Relaxed structures: Fe2Mn

A uniaxial stress strained Fe2Mn along [110]. Positive strain is tensile. Indices refer to the conventional cell of the ordered crystal (I4/mmm). On the cubic axes of the simpler crystal in which Fe and Mn aren't told apart, [110] is of the type <100>. The atoms and the rest of the lattice relaxed, so that the only stress is the imposed one.

Fe2Mn (I4/mmm), spin-polarized, relaxed in LAK (VASP) (doubtful):
{"group": "I4/mmm", "cell": {"a": 2.605, "c": 12.281}, "sites": [["Fe", "4e", 0, 0, 0.1688], ["Mn", "2b", 0, 0, 0.5]]}

Fe2Mn (I4/mmm), -1.5% uniaxial strain along [110], spin-polarized, relaxed in PBEsol (VASP) (doubtful):
{"group": "Fmmm", "cell": {"a": 3.383, "b": 3.464, "c": 10.626}, "sites": [["Fe", "8i", 0, 0, 0.1632], ["Mn", "4b", 0, 0, 0.5]]}

Fe2Mn (I4/mmm), -1.5% uniaxial strain along [110], spin-polarized, relaxed in LAK (VASP) (doubtful):
{"group": "Fmmm", "cell": {"a": 3.629, "b": 3.759, "c": 12.272}, "sites": [["Fe", "8i", 0, 0, 0.1689], ["Mn", "4b", 0, 0, 0.5]]}

Fe2Mn (I4/mmm), -3% uniaxial strain along [110], spin-polarized, relaxed in PBEsol (VASP) (doubtful):
{"group": "Fmmm", "cell": {"a": 3.331, "b": 3.495, "c": 10.693}, "sites": [["Fe", "8i", 0, 0, 0.1631], ["Mn", "4b", 0, 0, 0.5]]}

Fe2Mn (I4/mmm), -3% uniaxial strain along [110], spin-polarized, relaxed in LAK (VASP) (doubtful):
{"group": "Fmmm", "cell": {"a": 3.574, "b": 3.809, "c": 12.31}, "sites": [["Fe", "8i", 0, 0, 0.1689], ["Mn", "4b", 0, 0, 0.5]]}

Fe2Mn (I4/mmm), -4.5% uniaxial strain along [110], spin-polarized, relaxed in PBEsol (VASP) (doubtful):
{"group": "Fmmm", "cell": {"a": 3.28, "b": 3.53, "c": 10.764}, "sites": [["Fe", "8i", 0, 0, 0.1631], ["Mn", "4b", 0, 0, 0.5]]}

Fe2Mn (I4/mmm), -4.5% uniaxial strain along [110], spin-polarized, relaxed in LAK (VASP) (doubtful):
{"group": "Fmmm", "cell": {"a": 3.519, "b": 3.865, "c": 12.319}, "sites": [["Fe", "8i", 0, 0, 0.1691], ["Mn", "4b", 0, 0, 0.5]]}

Fe2Mn (I4/mmm), -4.5% uniaxial strain along [110], other dimensions held, spin-polarized, relaxed in PBEsol (VASP) (doubtful):
{"group": "Fmmm", "cell": {"a": 3.28, "b": 3.434, "c": 10.572}, "sites": [["Fe", "8i", 0, 0, 0.1646], ["Mn", "4b", 0, 0, 0.5]]}

Fe2Mn (I4/mmm), -4.5% uniaxial strain along [110], other dimensions held, spin-polarized, relaxed in LAK (VASP) (doubtful):
{"group": "Fmmm", "cell": {"a": 3.519, "b": 3.685, "c": 12.277}, "sites": [["Fe", "8i", 0, 0, 0.1687], ["Mn", "4b", 0, 0, 0.5]]}
